Relaxed structures: La2BiO2

In La2BiO2, one Bi atom in 5 was replaced by Na, Ga or Pd. All runs used one cell of 25 atoms, in which the atoms and the lattice relaxed.

Na substituting for Bi in La2BiO2 (I4/mmm), 1 in 5, relaxed in r2SCAN:
{"group": "I4/m", "cell": {"a": 9.229, "c": 13.931}, "sites": [["Bi", "8h", 0.1318, 0.3127, 0.5], ["La", "4e", 0, 0, 0.3362], ["La", "16i", 0.1058, 0.3072, 0.1647], ["Na", "2a", 0, 0, 0], ["O", "4d", 0, 0.5, 0.25], ["O", "16i", 0.0963, 0.8026, 0.2459]]}

Na substituting for Bi in La2BiO2 (I4/mmm), 1 in 5, relaxed in PBEsol:
{"group": "I4/m", "cell": {"a": 9.128, "c": 13.715}, "sites": [["Bi", "8h", 0.1207, 0.3074, 0.5], ["La", "4e", 0, 0, 0.3358], ["La", "16i", 0.1062, 0.3075, 0.1636], ["Na", "2a", 0, 0, 0], ["O", "4d", 0, 0.5, 0.25], ["O", "16i", 0.0967, 0.8019, 0.2445]]}

Na substituting for Bi in La2BiO2 (I4/mmm), 1 in 5, relaxed in HSE06:
{"group": "I4/m", "cell": {"a": 9.203, "c": 13.931}, "sites": [["Bi", "8h", 0.1302, 0.3128, 0.5], ["La", "4e", 0, 0, 0.3356], ["La", "16i", 0.1056, 0.3069, 0.1652], ["Na", "2a", 0, 0, 0], ["O", "4d", 0, 0.5, 0.25], ["O", "16i", 0.0964, 0.8025, 0.246]]}

Ga substituting for Bi in La2BiO2 (I4/mmm), 1 in 5, relaxed in r2SCAN:
{"group": "I4/m", "cell": {"a": 9.105, "c": 14.207}, "sites": [["Bi", "8h", 0.1104, 0.3115, 0.5], ["Ga", "2a", 0, 0, 0], ["La", "4e", 0, 0, 0.3377], ["La", "16i", 0.1, 0.2997, 0.1649], ["O", "4d", 0, 0.5, 0.25], ["O", "16i", 0.0993, 0.8006, 0.2514]]}

Ga substituting for Bi in La2BiO2 (I4/mmm), 1 in 5, relaxed in PBEsol:
{"group": "I4/m", "cell": {"a": 9.009, "c": 13.995}, "sites": [["Bi", "8h", 0.1078, 0.31, 0.5], ["Ga", "2a", 0, 0, 0], ["La", "4e", 0, 0, 0.338], ["La", "16i", 0.1003, 0.3, 0.1639], ["O", "4d", 0, 0.5, 0.25], ["O", "16i", 0.0993, 0.8004, 0.2508]]}

Ga substituting for Bi in La2BiO2 (I4/mmm), 1 in 5, relaxed in HSE06:
{"group": "I4/m", "cell": {"a": 9.054, "c": 14.458}, "sites": [["Bi", "8h", 0.0949, 0.3293, 0.5], ["Ga", "2a", 0, 0, 0], ["La", "4e", 0, 0, 0.3377], ["La", "16i", 0.0973, 0.2964, 0.1672], ["O", "4d", 0, 0.5, 0.25], ["O", "16i", 0.1003, 0.8008, 0.2551]]}

Pd substituting for Bi in La2BiO2 (I4/mmm), 1 in 5, relaxed in r2SCAN:
25
Lattice="-4.0752 -8.257 0 8.1076 -4.1067 0 -2.0162 6.1819 7.0467" pbc="T T T"
La 2.057 -6.158 2.294
La -1.999 -6.123 2.311
La 2.034 -2.064 2.28
La 6.103 -2.01 2.295
La -2.056 -2.052 2.389
O 1.999 0.024 3.407
O 2.042 -8.208 3.498
O 0.03 -6.134 3.502
O 2.05 -4.101 3.522
O 0.026 -2.026 3.546
O 4.066 -2.046 3.472
O -1.986 0.048 3.542
O 0.034 2.081 3.521
O 4.015 -6.158 3.636
O -2.025 -4.121 3.571
La 0.011 -4.085 4.748
La 4.093 -4.048 4.732
La 4.035 0.023 4.655
La -4.057 -4.139 4.764
La 0.04 0.024 4.75
Bi 2.122 -2.163 7.045
Bi -1.999 -1.959 7.045
Pd 5.282 1.153 7.045
Bi 2.353 2.069 7.045
Bi -2.161 2.382 7.045

Pd substituting for Bi in La2BiO2 (I4/mmm), 1 in 5, relaxed in PBEsol:
25
Lattice="-4.0526 -8.1266 0 8.0407 -4.031 0 -1.994 6.0788 6.9577" pbc="T T T"
La 2.014 -2.028 2.246
La 2.036 -6.055 2.254
La -1.992 -6.029 2.264
La -2.033 -2.022 2.344
La 6.06 -1.981 2.257
O 0.02 -6.039 3.446
O 4.036 -2.013 3.427
O 1.99 0.026 3.375
O 2.019 -8.077 3.452
O -2.011 -4.061 3.528
O 2.032 -4.034 3.487
O 0.025 -1.998 3.502
O -1.974 0.04 3.509
O 0.038 2.045 3.467
O 3.984 -6.053 3.579
La 4.013 0.026 4.611
La -4.032 -4.075 4.709
La 0.013 -4.029 4.698
La 4.055 -3.981 4.691
La 0.042 0.024 4.701
Bi 2.093 -2.054 6.956
Bi -1.984 -1.996 6.956
Pd 5.22 1.223 6.956
Bi 2.295 2.049 6.956
Bi -2.118 2.304 6.956

Pd substituting for Bi in La2BiO2 (I4/mmm), 1 in 5, relaxed in HSE06:
25
Lattice="-4.026 -8.298 0 8.0509 -4.1474 0 -2.0124 6.2227 7.0512" pbc="T T T"
La -1.961 -6.152 2.333
La 2.056 -6.195 2.315
La 2.02 -2.094 2.277
La 6.049 -2.026 2.286
La -2.046 -2.06 2.426
O 1.979 0.014 3.376
O 2.047 -8.267 3.492
O 0.046 -6.163 3.527
O 2.037 -4.123 3.526
O 4.037 -2.065 3.459
O -1.966 0.06 3.522
O 0.024 2.099 3.522
O -2.002 -4.141 3.59
O 0.035 -2.044 3.556
O 3.991 -6.209 3.672
La 3.993 0.016 4.622
La 4.077 -4.077 4.715
La 0.043 0.028 4.733
La -4.018 -4.169 4.771
La 0.01 -4.102 4.762
Bi 2.278 -2.153 7.05
Bi -1.881 -1.906 7.05
Pd 5.194 1.092 7.05
Bi 2.261 2.058 7.05
Bi -2.286 2.378 7.05
